Relaxed structures: SrHfO3

Films of SrHfO3 with (100) faces were cut to different thicknesses. Each has the bulk's composition, and bare surfaces. The in-plane lattice was held at the bulk's, and all atoms relaxed.

The (100) surface of SrHfO3 (Pnma), 5.8 Å film, relaxed in PBEsol (VASP):
20
Lattice="8.1142 0 0 0 5.7353 0 0 0 18.4004" pbc="T T F"
O 4.166 1.28 6.833
O 8.006 1.28 6.833
Sr 2.029 0.236 7.165
Sr 6.086 5.594 7.444
O 6.086 3.152 7.939
Hf 4.113 2.651 8.187
Hf 8.059 2.651 8.187
O 2.029 2.475 8.299
O 0.279 4.678 8.438
O 3.778 4.678 8.438
O 4.337 1.81 9.962
O 7.835 1.81 9.962
O 6.086 5.343 10.102
Hf 0.056 5.519 10.213
Hf 4.001 5.519 10.213
O 2.029 0.284 10.461
Sr 2.029 2.727 10.957
Sr 6.086 3.103 11.235
O 0.108 4.148 11.568
O 3.949 4.148 11.568

The (100) surface of SrHfO3 (Pnma), 8.6 Å film, relaxed in PBEsol (VASP):
30
Lattice="8.1142 0 0 0 5.7353 0 0 0 21.2833" pbc="T T F"
O 0.033 1.011 6.844
O 4.024 1.011 6.844
O 6.086 3.125 7.372
Sr 6.086 5.625 7.592
Sr 2.029 5.621 7.722
Hf 4.121 2.665 7.817
Hf 8.05 2.665 7.817
O 2.029 2.991 7.828
O 4.163 4.531 8.956
O 8.008 4.531 8.956
O 4.344 1.731 9.522
O 7.828 1.731 9.522
O 2.029 0.215 10.308
Sr 2.029 2.769 10.514
Hf 0 0 10.642
Hf 4.057 0 10.642
Sr 6.086 2.967 10.769
O 6.086 5.521 10.975
O 0.287 4.005 11.761
O 3.771 4.005 11.761
O 0.106 1.204 12.327
O 3.951 1.204 12.327
O 6.086 2.744 13.455
Hf 0.064 3.07 13.467
Hf 3.993 3.07 13.467
Sr 6.086 0.114 13.561
Sr 2.029 0.11 13.691
O 2.029 2.611 13.911
O 4.091 4.724 14.439
O 8.081 4.724 14.439

The (100) surface of SrHfO3 (Pnma), 11.5 Å film, relaxed in PBEsol (VASP):
40
Lattice="8.1142 0 0 0 5.7353 0 0 0 24.1663" pbc="T T F"
O 4.108 1.049 6.829
O 8.064 1.049 6.829
O 6.086 3.224 7.531
Sr 2.029 5.703 7.525
O 2.029 2.899 7.715
Hf 4.106 2.689 7.831
Hf 8.066 2.689 7.831
Sr 6.086 5.671 7.76
O 0.163 4.586 8.912
O 3.894 4.586 8.912
O 4.276 1.77 9.541
O 7.896 1.77 9.541
Sr 2.029 2.892 10.536
O 6.086 5.434 10.595
Hf 4.062 5.694 10.602
Hf 8.11 5.694 10.602
O 2.029 0.36 10.688
Sr 6.086 2.864 10.902
O 0.248 4.101 11.857
O 3.809 4.101 11.857
O 4.305 1.233 12.309
O 7.866 1.233 12.309
Sr 2.029 5.732 13.265
O 6.086 3.227 13.478
Sr 6.086 0.024 13.631
O 2.029 2.566 13.571
Hf 0.004 2.827 13.564
Hf 4.053 2.827 13.564
O 0.219 4.638 14.625
O 3.838 4.638 14.625
O 4.221 1.718 15.254
O 7.951 1.718 15.254
Hf 0.048 5.557 16.335
Hf 4.009 5.557 16.335
Sr 2.029 2.804 16.407
O 6.086 0.031 16.451
O 2.029 0.356 16.635
Sr 6.086 2.835 16.642
O 0.051 3.916 17.337
O 4.007 3.916 17.337
